Relaxed structures from a DFT study of As on Zr's site in ZrSiO4 (I41/amd)

They can include metastable forms and reference structures, such as a clean host or a free molecule. Learned potentials proposed many of the starting structures, and made any amorphous part.

A periodic cell (AsO168Si42Zr41, charge -1), relaxed in r2SCAN:
252
Lattice="-13.2452 0 5.988 -6.6226 -13.2452 0 3.3113 3.3113 14.9701" pbc="T T T"
O -4.474 -8.278 0.379
Si -3.31 -4.965 0.747
O -6.622 -12.822 1.192
O -6.621 -10.388 1.16
O -9.93 -12.812 1.819
O -3.296 -6.176 1.829
O -3.314 -3.744 1.82
Si -6.622 -11.588 2.247
Si -6.622 -4.969 2.247
Zr -3.311 -1.655 2.244
O -7.85 -8.278 2.706
O -5.396 -8.278 2.705
O -5.4 -1.651 2.673
O -1.221 -1.659 2.672
O -12.029 -11.596 3.316
O -7.84 -11.586 3.326
O -7.84 -4.97 3.327
O -5.404 -4.97 3.327
Zr -9.933 -11.585 3.739
Zr -9.933 -4.97 3.741
Zr -3.313 -4.97 3.741
Si -6.622 -1.654 3.741
Si -6.623 -8.278 3.764
O -9.933 -9.501 4.169
O -9.935 -7.055 4.17
O -3.31 -7.056 4.17
O -9.933 -2.877 4.167
O -3.311 -2.876 4.168
O -3.31 -0.435 4.168
O -13.232 -9.498 4.809
O -6.621 -9.499 4.835
O -13.232 -7.054 4.809
O -6.622 -7.058 4.835
O -6.622 -2.873 4.815
O -6.623 -0.435 4.815
O -0.001 -0.438 4.815
Zr -13.246 -11.586 5.235
Zr -6.622 -11.59 5.241
Si -9.931 -8.278 5.235
Zr -13.246 -4.962 5.237
Zr -6.622 -4.966 5.241
Si -9.933 -1.656 5.238
Si -3.311 -1.655 5.238
O -17.768 -11.597 5.658
O -15.332 -11.589 5.665
O -11.154 -11.589 5.662
O -8.714 -11.589 5.666
O -11.153 -4.964 5.665
O -8.713 -4.965 5.668
O -4.53 -4.965 5.667
O -2.092 -4.966 5.665
O -15.303 -8.277 6.288
O -11.148 -8.278 6.313
O -8.713 -8.278 6.312
O -4.529 -8.28 6.313
O -11.15 -1.658 6.312
O -8.713 -1.657 6.31
O -4.531 -1.655 6.31
O -2.091 -1.655 6.31
Si -16.555 -11.591 6.734
Si -9.935 -11.589 6.735
Zr -13.242 -8.275 6.732
Zr -6.622 -8.277 6.745
Si -9.934 -4.967 6.737
Si -3.311 -4.967 6.739
Zr -6.623 -1.655 6.734
Zr -13.246 -1.64 6.729
O -13.241 -10.369 7.159
O -6.624 -10.372 7.167
O -13.24 -6.183 7.16
O -6.625 -6.185 7.166
O -13.245 -3.743 7.159
O -6.626 -3.746 7.16
O -6.623 0.437 7.161
O 0.001 0.434 7.162
O -16.541 -10.38 7.815
O -9.934 -10.37 7.809
O -9.935 -6.186 7.809
O -3.312 -6.188 7.808
O -9.934 -3.748 7.81
O -3.311 -3.745 7.808
O -9.935 0.432 7.806
O -3.313 0.436 7.805
Si -13.245 -11.588 8.232
Zr -16.562 -8.278 8.211
Zr -9.934 -8.278 8.232
Zr -3.311 -8.277 8.233
Si -13.244 -4.962 8.231
Si -6.625 -4.964 8.235
Zr -9.936 -1.655 8.232
Zr -3.312 -1.657 8.234
Si 0 1.653 8.235
O -14.462 -8.278 8.65
O -12.022 -8.278 8.661
O -7.844 -8.277 8.659
O -5.405 -8.28 8.659
O -12.023 -1.66 8.661
O -7.844 -1.656 8.655
O -5.406 -1.654 8.655
O -1.218 -1.655 8.655
O -18.65 -11.588 9.314
O -14.462 -11.59 9.306
O -12.025 -11.587 9.304
O -14.462 -4.962 9.306
O -12.024 -4.965 9.304
O -7.844 -4.965 9.307
O -5.404 -4.964 9.3
O -1.22 1.651 9.306
O 1.22 1.654 9.306
Zr -16.558 -11.586 9.728
Si -13.248 -8.279 9.726
Si -6.625 -8.279 9.732
Zr -9.931 -4.967 9.733
Zr -3.312 -4.968 9.741
Si -13.246 -1.657 9.729
Si -6.625 -1.655 9.729
Si 0.002 -1.655 9.729
Zr -3.311 1.653 9.731
O -3.313 -0.433 10.141
O -16.556 -9.501 10.157
O -9.932 -9.499 10.154
O -9.933 -7.06 10.156
O -3.312 -7.068 10.151
O -9.933 -2.875 10.155
O -3.312 -2.866 10.151
O -9.931 -0.436 10.154
O -13.247 -9.498 10.8
O -6.633 -9.502 10.799
O -13.248 -7.059 10.799
O -6.626 -7.059 10.802
O -13.245 -2.876 10.802
O -6.626 -2.873 10.8
O -6.631 -0.432 10.797
O 0.01 -0.433 10.797
Si -16.557 -8.278 11.224
Si -9.932 -8.281 11.227
Si -3.312 -8.288 11.225
Zr -13.247 -4.968 11.224
Zr -6.609 -4.967 11.231
Si -9.932 -1.655 11.227
Si -3.311 -1.646 11.226
Zr -6.622 1.654 11.227
Zr 0 1.655 11.231
O -11.156 -4.969 11.648
O -4.531 -4.967 11.626
O -2.094 -4.967 11.625
O -17.776 -11.594 11.655
O -15.337 -11.591 11.65
O -8.716 -4.968 11.653
O -4.531 1.649 11.652
O -2.094 1.648 11.651
O 2.093 1.664 11.652
O -15.336 -8.279 12.298
O -11.155 -8.282 12.296
O -8.714 -8.28 12.3
O -4.543 -8.313 12.279
O -11.154 -1.654 12.297
O -8.713 -1.656 12.3
O -4.542 -1.62 12.28
O -2.081 -1.62 12.28
Zr -13.246 -8.278 12.722
Zr -6.615 -8.276 12.726
Si -9.937 -4.969 12.724
Si -3.312 -4.967 12.724
Zr -13.245 -1.658 12.723
Zr -6.614 -1.658 12.725
Zr -0.008 -1.659 12.725
Si -3.312 1.641 12.728
Si -9.933 1.653 12.724
O -13.245 -10.369 13.148
O -6.63 -10.371 13.147
O -13.244 -6.187 13.145
O -6.62 -6.183 13.147
O -13.243 -3.748 13.145
O -6.62 -3.749 13.146
O -6.63 0.438 13.145
O 0.007 0.437 13.147
O -3.311 -6.255 13.678
O -3.311 -3.679 13.678
O -16.556 -10.372 13.793
O -9.935 -10.375 13.792
O -9.947 -6.192 13.792
O -9.948 -3.747 13.791
O -9.933 0.434 13.797
O -3.311 0.428 13.804
Zr -9.933 -8.284 14.221
Zr -3.311 -8.226 14.222
Si -13.246 -4.968 14.219
Si -6.625 -4.966 14.229
Zr -9.932 -1.659 14.221
Zr -3.31 -1.708 14.223
Si -6.624 1.655 14.22
Si 0 1.655 14.22
O -14.463 -8.279 14.643
O -12.026 -8.279 14.641
O -7.847 -8.279 14.647
O -5.411 -8.284 14.64
O -12.026 -1.656 14.642
O -7.847 -1.655 14.648
O -5.411 -1.648 14.64
O -1.211 -1.648 14.64
O -14.468 -4.967 15.284
O -12.03 -4.968 15.293
O -7.88 -4.965 15.27
O -5.463 -4.966 15.348
O -7.844 1.655 15.292
O -5.406 1.655 15.292
O -1.219 1.657 15.293
O 1.218 1.654 15.293
Si -13.243 -8.279 15.717
Si -6.624 -8.28 15.717
Zr -9.941 -4.97 15.72
Si -6.624 -1.652 15.717
Zr -3.312 1.64 15.713
Zr -9.934 1.657 15.719
As -3.31 -4.966 15.878
O -16.555 -9.502 16.129
O -9.937 -9.503 16.141
O -9.94 -7.063 16.142
O -9.939 -2.873 16.142
O -3.31 -2.858 16.131
O -9.936 -0.435 16.143
O -3.311 -0.424 16.162
O -13.237 -9.5 16.785
O -13.243 -7.059 16.787
O -6.639 -7.068 16.798
O -13.243 -2.875 16.787
O -6.637 -2.863 16.799
O -6.621 -0.431 16.789
Si -9.937 -8.284 17.213
Zr -13.26 -4.967 17.217
Zr -6.618 -4.966 17.192
Si -9.936 -1.654 17.216
Zr -6.621 1.657 17.216
O -11.157 -4.966 17.643
O -8.716 -4.966 17.631
O -8.714 1.661 17.64
O -4.531 1.658 17.642
O -15.326 -8.313 18.268
O -11.156 -8.28 18.287
O -11.156 -1.655 18.288
O -8.716 -1.649 18.288
Zr -13.254 -8.275 18.712
Si -9.93 -4.965 18.708
Si -9.933 1.67 18.716
O -13.251 -6.184 19.135
O -13.252 -3.75 19.134
O -6.617 2.874 19.135
O -9.934 0.441 19.781
O -9.933 2.883 19.792
Si -13.246 -4.967 20.216
O -12.021 -1.656 20.636

A periodic cell (AsO64Si16Zr15, charge +1), relaxed in HSE06:
96
Lattice="6.6226 -6.6226 5.988 6.6226 6.6226 5.988 -6.6226 -6.6226 5.988" pbc="T T T"
O -1.217 -1.658 2.661
O 1.217 -1.658 2.661
Si 0 -1.661 3.733
Zr 3.324 1.65 3.751
O 3.429 -2.873 4.192
O 3.435 -0.448 4.19
O 0 -2.87 4.82
O 0 -0.457 4.827
Zr 0 -4.967 5.252
Si 3.517 -1.66 5.267
O -4.537 -4.963 5.66
O -2.103 -4.956 5.667
O 2.103 -4.956 5.666
O 4.537 -4.963 5.66
O 2.103 1.636 5.668
O 4.537 1.642 5.658
O 2.279 -1.659 6.335
O 4.795 -1.658 6.385
Si -3.325 -4.963 6.742
Si 3.325 -4.963 6.742
Zr 0 -1.662 6.707
Si 3.326 1.644 6.742
Zr 6.623 4.968 6.735
O 6.623 -6.029 7.136
O 0 -3.724 7.126
O 6.623 2.7 7.136
O 0 -6.16 7.165
O 6.623 -3.524 7.19
As 6.623 -1.671 7.156
O 6.623 0.187 7.182
O -3.318 -6.178 7.828
O 3.318 -6.178 7.828
O -3.353 -3.739 7.814
O 3.353 -3.739 7.814
O 3.346 0.422 7.816
O 3.326 2.859 7.827
Zr -3.284 -8.283 8.242
Zr 3.284 -8.283 8.243
Si 0 -4.93 8.221
Si 6.623 -4.857 8.249
Si 6.623 1.522 8.242
Zr 3.275 -1.659 8.266
O -1.208 -8.297 8.617
O 1.208 -8.297 8.617
O -1.205 -1.661 8.634
O 1.206 -1.661 8.634
O 5.464 -1.665 8.667
O 7.782 -1.665 8.667
O -1.226 -4.877 9.278
O 1.227 -4.877 9.278
O 5.408 -4.901 9.317
O 7.838 -4.901 9.317
O 5.409 1.569 9.313
O 7.837 1.569 9.314
Si 0 -8.275 9.726
Zr 3.299 -4.972 9.739
Si 0 -1.656 9.738
Zr 3.303 1.654 9.739
Zr 9.943 1.654 9.739
Si 6.623 -1.662 9.841
O 3.194 -9.496 10.18
O 3.188 -7.07 10.178
O 3.317 -2.867 10.154
O 9.929 -2.867 10.154
O 3.315 -0.452 10.153
O 9.931 -0.452 10.154
O 0 -6.955 10.621
O 0 -9.556 10.685
O 0 -2.863 10.827
O 0 -0.443 10.819
O 6.623 -2.886 10.855
O 6.622 -0.44 10.858
Zr 0 -11.537 11.168
Zr 0 -5.013 11.161
Zr 6.623 -4.981 11.244
Si 3.302 -1.659 11.243
Si 9.943 -1.659 11.244
Si 3.105 -8.282 11.256
O 2.086 -4.98 11.646
O 4.519 -4.987 11.656
O 4.344 -8.282 12.323
O 2.084 -1.658 12.313
O 4.521 -1.659 12.312
O 8.724 -1.659 12.312
O 11.162 -1.658 12.313
O 1.828 -8.28 12.374
Si 3.297 -4.979 12.73
Zr 6.623 -1.664 12.781
O 6.623 -6.22 13.127
O 6.623 -3.788 13.143
O 3.277 -6.201 13.804
O 3.297 -3.764 13.815
Si 6.623 -5.005 14.211
Zr 3.348 -8.282 14.254
O 5.399 -5.033 15.273
O 7.846 -5.033 15.274

A periodic cell (AsO64Si16Zr15, charge -1), relaxed in HSE06:
96
Lattice="6.6226 -6.6226 5.988 6.6226 6.6226 5.988 -6.6226 -6.6226 5.988" pbc="T T T"
O -1.218 -1.658 2.672
O 1.218 -1.659 2.672
Si 0 -1.653 3.744
Zr 3.314 1.667 3.744
O 3.319 -2.863 4.163
O 3.309 -0.435 4.158
O -0.001 -2.87 4.819
O 0 -0.433 4.813
Zr 0.001 -4.968 5.24
Si 3.309 -1.647 5.244
O -4.517 -4.968 5.657
O -2.092 -4.958 5.663
O 2.092 -4.958 5.663
O 4.519 -4.968 5.657
O 2.093 1.661 5.662
O 4.521 1.664 5.659
O 2.077 -1.652 6.305
O 4.496 -1.635 6.342
Si -3.31 -4.961 6.738
Si 3.31 -4.961 6.737
Zr 0.001 -1.645 6.742
As 6.623 -1.61 6.699
Si 3.309 1.663 6.737
Zr 6.624 4.972 6.734
O 6.623 -3.794 7.121
O 6.624 0.477 7.125
O 0 -6.173 7.161
O 6.624 -6.206 7.176
O 0 -3.744 7.157
O 6.621 2.885 7.165
O -3.313 -6.179 7.812
O 3.313 -6.178 7.812
O -3.305 -3.751 7.818
O 3.306 -3.752 7.818
O 3.305 0.454 7.818
O 3.314 2.882 7.81
Zr -3.309 -8.273 8.23
Zr 3.308 -8.273 8.232
Si 0 -4.957 8.237
Si 6.624 -4.966 8.229
Zr 3.345 -1.647 8.223
Si 6.623 1.658 8.233
O -1.218 -8.263 8.636
O 1.218 -8.263 8.636
O -1.218 -1.648 8.654
O 1.218 -1.649 8.655
O 5.364 -1.643 8.737
O 7.882 -1.645 8.737
O -1.22 -4.955 9.304
O 1.221 -4.955 9.304
O 5.409 -4.959 9.314
O 7.838 -4.959 9.315
O 5.406 1.656 9.312
O 7.839 1.658 9.312
Si 0.001 -8.276 9.719
Zr 3.312 -4.956 9.735
Si 0 -1.647 9.731
Si 6.623 -1.649 9.738
Zr 3.302 1.657 9.729
Zr 9.943 1.656 9.73
O 3.314 -7.056 10.146
O 3.305 -9.486 10.152
O 3.295 -2.87 10.16
O 9.952 -2.871 10.161
O 3.294 -0.429 10.162
O 9.952 -0.429 10.162
O 0 -9.529 10.727
O 0 -7.034 10.754
O 0 -2.868 10.806
O 6.622 -2.867 10.826
O 0 -0.433 10.812
O 6.623 -0.433 10.83
Zr 0.001 -11.555 11.242
Si 3.314 -8.268 11.231
Zr 0 -4.981 11.232
Zr 6.621 -4.957 11.233
Si 3.305 -1.65 11.228
Si 9.941 -1.65 11.228
O 2.1 -4.957 11.646
O 4.531 -4.962 11.651
O 2.128 -8.258 12.33
O 4.546 -8.274 12.293
O 2.095 -1.651 12.31
O 11.151 -1.651 12.311
O 4.525 -1.647 12.299
O 8.722 -1.648 12.3
Si 3.313 -4.959 12.724
Zr 6.623 -1.651 12.723
O 6.623 -6.175 13.141
O 6.623 -3.744 13.154
O 3.316 -6.167 13.806
O 3.31 -3.741 13.799
Zr 3.277 -8.267 14.212
Si 6.623 -4.965 14.225
O 5.401 -4.976 15.29
O 7.845 -4.976 15.291

A periodic cell (AsO64Si16Zr15, net moment 1 μB), relaxed in HSE06:
96
Lattice="6.6226 -6.6226 5.988 6.6226 6.6226 5.988 -6.6226 -6.6226 5.988" pbc="T T T"
O -1.217 -1.649 2.654
O 1.217 -1.648 2.654
Si 0 -1.65 3.727
Zr 3.321 1.658 3.742
O 3.346 -2.864 4.172
O 3.348 -0.437 4.173
O 0 -2.863 4.807
O 0 -0.437 4.808
Zr 0 -4.947 5.245
Si 3.37 -1.651 5.255
O -4.527 -4.962 5.656
O -2.095 -4.958 5.663
O 2.096 -4.958 5.663
O 4.528 -4.961 5.655
O 2.096 1.657 5.663
O 4.527 1.662 5.655
O 2.121 -1.65 6.31
O 4.547 -1.653 6.392
Si -3.316 -4.961 6.736
Si 3.316 -4.961 6.736
Zr 0 -1.65 6.715
Si 3.316 1.66 6.736
Zr 6.624 4.973 6.73
O 6.623 -6.105 7.147
O 0.001 -3.731 7.138
As 6.625 -1.66 7.098
O 6.623 2.811 7.149
O 0.001 -6.161 7.16
O 6.624 -3.642 7.185
O 6.624 0.35 7.178
O -3.316 -6.177 7.815
O 3.316 -6.177 7.815
O -3.318 -3.746 7.814
O 3.318 -3.746 7.814
O 3.318 0.445 7.814
O 3.317 2.876 7.815
Zr -3.296 -8.272 8.237
Zr 3.296 -8.272 8.239
Si 0 -4.939 8.227
Si 6.623 -4.913 8.244
Zr 3.276 -1.651 8.221
Si 6.623 1.614 8.241
O -1.214 -8.276 8.632
O 1.215 -8.276 8.632
O -1.208 -1.651 8.647
O 1.209 -1.651 8.647
O 5.453 -1.653 8.647
O 7.794 -1.653 8.648
O -1.225 -4.906 9.287
O 1.226 -4.906 9.287
O 5.406 -4.931 9.316
O 7.841 -4.931 9.317
O 5.407 1.632 9.316
O 7.839 1.632 9.316
Si 0 -8.273 9.74
Zr 3.304 -4.965 9.732
Si 0.001 -1.651 9.74
Zr 3.305 1.664 9.733
Zr 9.941 1.664 9.732
Si 6.623 -1.65 9.806
O 3.333 -2.86 10.142
O 9.914 -2.86 10.142
O 3.333 -0.44 10.141
O 9.914 -0.44 10.142
O 3.276 -9.487 10.16
O 3.275 -7.059 10.162
O 0 -9.567 10.679
O 0 -6.972 10.668
O 0 -2.865 10.817
O 6.623 -2.874 10.833
O 0 -0.435 10.815
O 6.623 -0.426 10.833
Zr 0.001 -11.528 11.196
Si 3.252 -8.274 11.243
Zr 0 -5.02 11.196
Zr 6.622 -4.977 11.233
Si 9.931 -1.65 11.227
Si 3.316 -1.65 11.226
O 2.096 -4.96 11.643
O 4.527 -4.966 11.652
O 4.501 -8.273 12.298
O 2.097 -1.65 12.296
O 4.53 -1.65 12.302
O 8.716 -1.651 12.303
O 11.149 -1.65 12.297
O 2.074 -8.275 12.38
Si 3.307 -4.963 12.724
Zr 6.623 -1.65 12.776
O 6.623 -6.192 13.128
O 6.623 -3.763 13.146
O 3.305 -6.178 13.802
O 3.306 -3.746 13.803
Zr 3.348 -8.274 14.209
Si 6.623 -4.983 14.216
O 5.398 -5.013 15.277
O 7.848 -5.013 15.277

A periodic cell (AsO64Si16Zr15, charge +1), relaxed in DD-RSH-CAM:
96
Lattice="6.6226 -6.6226 5.988 6.6226 6.6226 5.988 -6.6226 -6.6226 5.988" pbc="T T T"
O -1.209 -1.658 2.656
O 1.209 -1.658 2.656
Si 0 -1.66 3.728
Zr 3.324 1.649 3.752
O 3.446 -2.865 4.192
O 3.45 -0.457 4.192
O 0 -2.857 4.82
O 0 -0.465 4.824
Zr 0.001 -4.964 5.259
Si 3.549 -1.661 5.27
O -4.53 -4.96 5.657
O -2.112 -4.956 5.666
O 2.112 -4.956 5.666
O 4.53 -4.96 5.657
O 2.111 1.636 5.667
O 4.528 1.64 5.655
O 2.317 -1.66 6.336
O 4.828 -1.661 6.387
Si -3.327 -4.962 6.742
Si 3.327 -4.962 6.742
Zr 0 -1.66 6.703
Si 3.327 1.643 6.741
Zr 6.622 4.969 6.724
O 6.623 -5.99 7.129
O 0 -3.725 7.13
O 6.623 2.666 7.131
O 0 -6.144 7.163
O 6.623 -3.491 7.209
As 6.623 -1.663 7.205
O 6.623 0.163 7.208
O -3.321 -6.17 7.827
O 3.322 -6.17 7.828
O -3.349 -3.748 7.815
O 3.35 -3.748 7.815
O 3.347 0.429 7.816
O 3.325 2.851 7.826
Zr -3.282 -8.282 8.243
Zr 3.282 -8.282 8.242
Si 0 -4.926 8.222
Si 6.623 -4.838 8.25
Si 6.623 1.511 8.247
Zr 3.277 -1.661 8.267
O -1.2 -8.289 8.607
O 1.2 -8.289 8.608
O -1.197 -1.66 8.624
O 1.197 -1.66 8.625
O 5.473 -1.664 8.685
O 7.772 -1.664 8.685
O -1.221 -4.88 9.276
O 1.221 -4.88 9.276
O 5.417 -4.891 9.32
O 7.829 -4.891 9.32
O 5.418 1.566 9.319
O 7.828 1.566 9.319
Si 0 -8.281 9.718
Zr 3.299 -4.974 9.739
Si 0 -1.656 9.733
Zr 3.3 1.655 9.739
Zr 9.946 1.654 9.74
Si 6.623 -1.662 9.856
O 3.177 -9.488 10.18
O 3.173 -7.079 10.18
O 3.31 -2.86 10.157
O 9.936 -2.861 10.156
O 3.309 -0.458 10.156
O 9.936 -0.458 10.155
O 0 -9.584 10.632
O 0 -6.959 10.6
O 0 -2.85 10.823
O 0 -0.457 10.818
O 6.622 -2.876 10.869
O 6.622 -0.446 10.868
Zr 0 -11.536 11.153
Zr 0 -5.016 11.153
Zr 6.623 -4.979 11.246
Si 3.297 -1.659 11.244
Si 9.949 -1.659 11.243
Si 3.074 -8.284 11.258
O 2.094 -4.983 11.643
O 4.512 -4.987 11.655
O 4.306 -8.282 12.324
O 2.087 -1.657 12.314
O 4.509 -1.659 12.31
O 8.737 -1.659 12.31
O 11.158 -1.657 12.313
O 1.795 -8.284 12.375
Si 3.296 -4.98 12.729
Zr 6.623 -1.66 12.786
O 6.623 -6.218 13.124
O 6.623 -3.798 13.144
O 3.276 -6.193 13.804
O 3.298 -3.771 13.814
Si 6.623 -5.011 14.208
Zr 3.346 -8.283 14.255
O 5.404 -5.045 15.266
O 7.841 -5.045 15.266

A periodic cell (AsO64Si16Zr15, net moment 1 μB), relaxed in DD-RSH-CAM:
96
Lattice="6.6226 -6.6226 5.988 6.6226 6.6226 5.988 -6.6226 -6.6226 5.988" pbc="T T T"
O -1.208 -1.649 2.646
O 1.208 -1.649 2.646
Si 0 -1.649 3.719
Zr 3.321 1.659 3.742
O 3.34 -2.856 4.171
O 3.342 -0.445 4.172
O 0 -2.856 4.799
O 0 -0.443 4.799
Zr 0 -4.944 5.251
Si 3.361 -1.651 5.256
O -4.52 -4.953 5.654
O -2.103 -4.96 5.663
O 2.104 -4.96 5.663
O 4.521 -4.953 5.654
O 2.104 1.659 5.663
O 4.52 1.653 5.653
O 2.111 -1.649 6.304
O 4.514 -1.653 6.404
Si -3.317 -4.959 6.735
Si 3.317 -4.96 6.735
Zr 0 -1.651 6.709
Si 3.317 1.659 6.735
Zr 6.623 4.972 6.719
O 6.623 -6.076 7.145
O 0 -3.737 7.139
O 6.623 2.783 7.147
O 0.001 -6.15 7.163
O 6.624 -3.612 7.208
As 6.626 -1.659 7.178
O 6.624 0.32 7.205
O -3.318 -6.169 7.812
O 3.319 -6.169 7.813
O -3.311 -3.754 7.813
O 3.312 -3.754 7.814
O 3.312 0.453 7.814
O 3.319 2.869 7.813
Zr -3.298 -8.272 8.235
Zr 3.298 -8.272 8.235
Si 0 -4.937 8.229
Si 6.623 -4.902 8.246
Zr 3.262 -1.651 8.212
Si 6.623 1.604 8.244
O -1.206 -8.275 8.625
O 1.207 -8.275 8.625
O -1.199 -1.65 8.643
O 1.2 -1.651 8.643
O 5.471 -1.652 8.657
O 7.776 -1.652 8.658
O -1.219 -4.905 9.286
O 1.22 -4.905 9.286
O 5.415 -4.924 9.318
O 7.831 -4.924 9.318
O 5.416 1.627 9.318
O 7.83 1.627 9.319
Si 0 -8.274 9.735
Zr 3.302 -4.963 9.731
Si 0.001 -1.651 9.739
Zr 3.304 1.663 9.732
Zr 9.943 1.663 9.731
Si 6.623 -1.65 9.828
O 3.328 -2.853 10.141
O 9.919 -2.853 10.141
O 3.328 -0.448 10.141
O 9.918 -0.448 10.141
O 3.282 -9.479 10.16
O 3.281 -7.068 10.16
O 0 -9.582 10.639
O 0 -6.964 10.634
O 0 -2.855 10.816
O 6.623 -2.866 10.845
O 0 -0.446 10.815
O 6.623 -0.433 10.843
Zr 0.001 -11.519 11.186
Si 3.261 -8.273 11.244
Zr 0.001 -5.03 11.189
Zr 6.623 -4.978 11.238
Si 9.935 -1.65 11.225
Si 3.312 -1.65 11.224
O 2.103 -4.969 11.642
O 4.519 -4.964 11.652
O 4.51 -8.272 12.292
O 4.521 -1.65 12.298
O 8.725 -1.65 12.299
O 2.103 -1.65 12.297
O 11.143 -1.65 12.297
O 2.108 -8.275 12.393
Si 3.306 -4.964 12.724
Zr 6.623 -1.649 12.785
O 6.623 -6.188 13.126
O 6.623 -3.773 13.149
O 3.311 -6.17 13.802
O 3.304 -3.754 13.801
Zr 3.362 -8.273 14.201
Si 6.623 -4.987 14.215
O 5.404 -5.017 15.273
O 7.842 -5.017 15.273

A periodic cell (AsO64Si16Zr15, charge -1), relaxed in HSE06:
96
Lattice="6.6226 -6.6226 5.988 6.6226 6.6226 5.988 -6.6226 -6.6226 5.988" pbc="T T T"
O -1.219 -1.681 2.681
O 1.22 -1.681 2.681
Zr 3.301 1.672 3.742
Si 0.001 -1.666 3.752
O 3.294 -0.427 4.147
O 3.33 -2.86 4.166
O 0.002 -2.886 4.82
O 0.001 -0.442 4.818
Zr 0 -4.98 5.237
Si 3.306 -1.634 5.238
O -4.513 -4.973 5.655
O -2.088 -4.951 5.663
O 2.089 -4.951 5.662
O 4.513 -4.973 5.655
O 2.098 1.663 5.664
O 4.529 1.659 5.659
O 2.084 -1.658 6.304
O 4.508 -1.57 6.323
As 6.617 -1.465 6.523
Si -3.307 -4.955 6.736
Si 3.308 -4.955 6.737
Zr 0 -1.652 6.747
Si 3.314 1.665 6.739
Zr 6.623 4.967 6.745
O 6.622 -3.858 7.104
O 6.62 0.471 7.085
O 6.623 -6.258 7.212
O 0.001 -6.179 7.158
O 0.001 -3.751 7.165
O 6.623 2.869 7.158
O -3.309 -6.174 7.809
O 3.309 -6.173 7.809
O -3.309 -3.745 7.817
O 3.311 -3.744 7.817
O 3.301 0.459 7.822
O 3.315 2.885 7.81
Zr -3.318 -8.271 8.231
Zr 3.318 -8.271 8.232
Si 0 -4.967 8.233
Si 6.623 -4.987 8.231
Zr 3.362 -1.639 8.24
Si 6.623 1.641 8.227
O -1.219 -8.25 8.634
O 1.22 -8.25 8.635
O -1.218 -1.641 8.651
O 1.219 -1.64 8.652
O 5.321 -1.631 8.8
O 7.925 -1.631 8.802
O -1.211 -4.978 9.317
O 1.212 -4.978 9.317
O 5.409 -4.973 9.322
O 7.836 -4.972 9.322
O 5.406 1.634 9.297
O 7.84 1.633 9.297
Si 0 -8.313 9.692
Zr 3.323 -4.952 9.731
Si 6.623 -1.656 9.728
Si 0 -1.626 9.723
Zr 3.299 1.658 9.733
Zr 9.948 1.657 9.73
O 3.331 -7.05 10.135
O 3.294 -9.482 10.153
O 3.268 -2.878 10.171
O 9.978 -2.878 10.171
O 3.265 -0.421 10.172
O 9.981 -0.421 10.173
O -0.001 -9.533 10.727
O -0.002 -7.097 10.816
O 0 -2.859 10.797
O 6.622 -2.875 10.827
O 0 -0.431 10.821
O 6.622 -0.44 10.836
Si 3.319 -8.257 11.226
Zr 6.622 -4.958 11.23
Zr 0 -4.918 11.22
Si 3.298 -1.649 11.227
Si 9.948 -1.649 11.227
Zr 0.001 -11.563 11.273
O 2.093 -4.965 11.648
O 4.525 -4.96 11.653
O 4.543 -8.281 12.29
O 2.12 -8.195 12.312
O 2.092 -1.656 12.318
O 11.154 -1.657 12.319
O 4.518 -1.648 12.298
O 8.727 -1.648 12.299
Si 3.309 -4.958 12.728
Zr 6.623 -1.652 12.696
O 6.624 -6.17 13.139
O 6.623 -3.741 13.159
O 3.323 -6.164 13.81
O 3.307 -3.737 13.798
Zr 3.26 -8.262 14.224
Si 6.623 -4.964 14.23
O 5.398 -4.969 15.29
O 7.847 -4.969 15.29

A periodic cell (AsO64Si16Zr15, charge -1), relaxed in DD-RSH-CAM:
96
Lattice="6.6226 -6.6226 5.988 6.6226 6.6226 5.988 -6.6226 -6.6226 5.988" pbc="T T T"
O -1.211 -1.683 2.684
O 1.212 -1.683 2.684
Zr 3.299 1.674 3.742
Si 0.001 -1.67 3.754
O 3.293 -0.432 4.144
O 3.324 -2.85 4.164
O 0.001 -2.882 4.821
O 0.001 -0.454 4.821
Zr 0.001 -4.98 5.241
Si 3.297 -1.631 5.234
O -4.505 -4.972 5.655
O -2.094 -4.951 5.663
O 2.096 -4.952 5.663
O 4.505 -4.972 5.654
O 2.106 1.662 5.666
O 4.522 1.663 5.66
O 2.087 -1.655 6.302
O 4.496 -1.563 6.311
As 6.619 -1.434 6.481
Si -3.307 -4.955 6.735
Si 3.308 -4.955 6.736
Si 3.315 1.667 6.739
Zr 6.623 4.968 6.745
Zr 0.001 -1.652 6.752
O 6.623 -3.903 7.107
O 6.621 0.489 7.072
O 6.623 -6.276 7.217
O 0.001 -6.171 7.164
O 0.001 -3.758 7.166
O 6.623 2.866 7.158
O -3.308 -6.165 7.808
O 3.309 -6.166 7.808
O -3.313 -3.752 7.815
O 3.314 -3.752 7.815
O 3.306 0.467 7.821
O 3.316 2.878 7.811
Zr -3.322 -8.271 8.229
Zr 3.322 -8.271 8.229
Si 0.001 -4.965 8.235
Si 6.623 -5.015 8.236
Zr 3.375 -1.639 8.242
Si 6.623 1.644 8.224
O -1.214 -8.256 8.633
O 1.214 -8.256 8.633
O -1.212 -1.64 8.652
O 1.212 -1.64 8.653
O 5.321 -1.626 8.822
O 7.925 -1.626 8.822
O -1.203 -4.973 9.317
O 1.205 -4.973 9.318
O 5.417 -4.987 9.326
O 7.829 -4.987 9.326
O 5.414 1.634 9.295
O 7.831 1.633 9.294
Si 0 -8.319 9.684
Zr 3.326 -4.949 9.73
Si 6.623 -1.654 9.737
Si 0 -1.625 9.72
Zr 3.295 1.657 9.733
Zr 9.95 1.656 9.732
O 3.331 -7.055 10.132
O 3.301 -9.472 10.151
O 3.272 -2.872 10.173
O 9.974 -2.871 10.173
O 3.267 -0.427 10.174
O 9.979 -0.428 10.175
O -0.001 -9.523 10.725
O -0.001 -7.106 10.805
O 6.623 -2.867 10.835
O 0 -2.849 10.795
O 0 -0.438 10.818
O 6.622 -0.447 10.847
Si 3.328 -8.254 11.222
Zr 6.622 -4.96 11.232
Zr -0.001 -4.899 11.216
Si 3.298 -1.649 11.227
Si 9.948 -1.649 11.228
Zr 0 -11.564 11.282
O 2.1 -4.96 11.648
O 4.517 -4.96 11.654
O 4.54 -8.278 12.289
O 2.131 -8.187 12.299
O 2.098 -1.657 12.317
O 11.148 -1.658 12.317
O 4.51 -1.647 12.299
O 8.736 -1.647 12.299
Si 3.308 -4.956 12.727
Zr 6.623 -1.653 12.697
O 6.623 -6.162 13.141
O 6.623 -3.751 13.159
O 3.317 -6.155 13.809
O 3.306 -3.745 13.798
Zr 3.246 -8.261 14.228
Si 6.623 -4.964 14.231
O 5.405 -4.966 15.29
O 7.84 -4.966 15.29
